TaNbW2BC (P1)

TaNbW2BC was modelled from TaNbW2C2 (Pm; itself made from Ta2C by substitution) by replacing 50% of the C by B in an ordered pattern.

How was it computed?
We optimised the atoms and lattice with plane-wave r2SCAN. For comparison we relaxed it with the hybrid HSE06 and PBEsol.

Computing times, on virtual CPUs of a shared AMD EPYC server
Method | k-points | One run
r2SCAN | 7×7×7 | 2.2 min on 2 CPUs
PBEsol | 7×7×7 | 2.7 min on 1 CPU
r2SCAN+D3(BJ)-ATM | 7×7×7 | 1.8 min on 2 CPUs
HSE06 | 7×7×7 | 2.2 min on 8 CPUs
One run is the wall time to compute the 12-atom cell from scratch, at fixed geometry with those k-points, plus any analysis of its bands, orbitals and charges, which differs between methods.

The formation energy's elemental references include diamond-cubic C. HSE06 tends to make a metal's bands too wide and its moments too large, so a GGA is often nearer to measurement. The density of states is a broadened average over interpolated bands, and can be 20% or more from the value at the Fermi level itself.

Where are the atoms?
Triclinic, P1 (No. 1), with a = 5.746 Å, b = 5.748 Å, c = 6.193 Å, α = 105.4°, β = 106.0°, γ = 114.6°
B (0.750, 0.750, 0.000), (0.750, 0.750, 0.500)
C (0.250, 0.251, 0.002), (0.248, 0.250, 0.498)
Nb (0.718, 0.449, 0.670), (0.220, 0.957, 0.673)
Ta (0.782, 0.052, 0.330), (0.280, 0.544, 0.327)
W (0.291, 0.533, 0.828), (0.794, 0.041, 0.832), (0.707, 0.458, 0.169), (0.210, 0.966, 0.172)

What is known of its stability?
At 0 K, r2SCAN finds no imaginary vibration at the zone centre. Its r2SCAN energy of mixing from TaNbW2C2 and TaNbW2B2 in the Pm structure is −18 meV/atom.

What does the calculation predict?
Method | Formation energy (eV/atom) | Volume per atom (Å³) | Bulk modulus (GPa) | Density of states within 0.4 eV of E_F (states/eV per atom)
r2SCAN | −0.364 | 13.41 | n/a | 0.36
HSE06 | −0.392 | 13.30 | n/a | 0.30
PBEsol | −0.351 | 13.22 | 273 | 0.38

It has no band gap in r2SCAN, and the states at the Fermi level are mainly W d and Nb d. It has none in HSE06 either.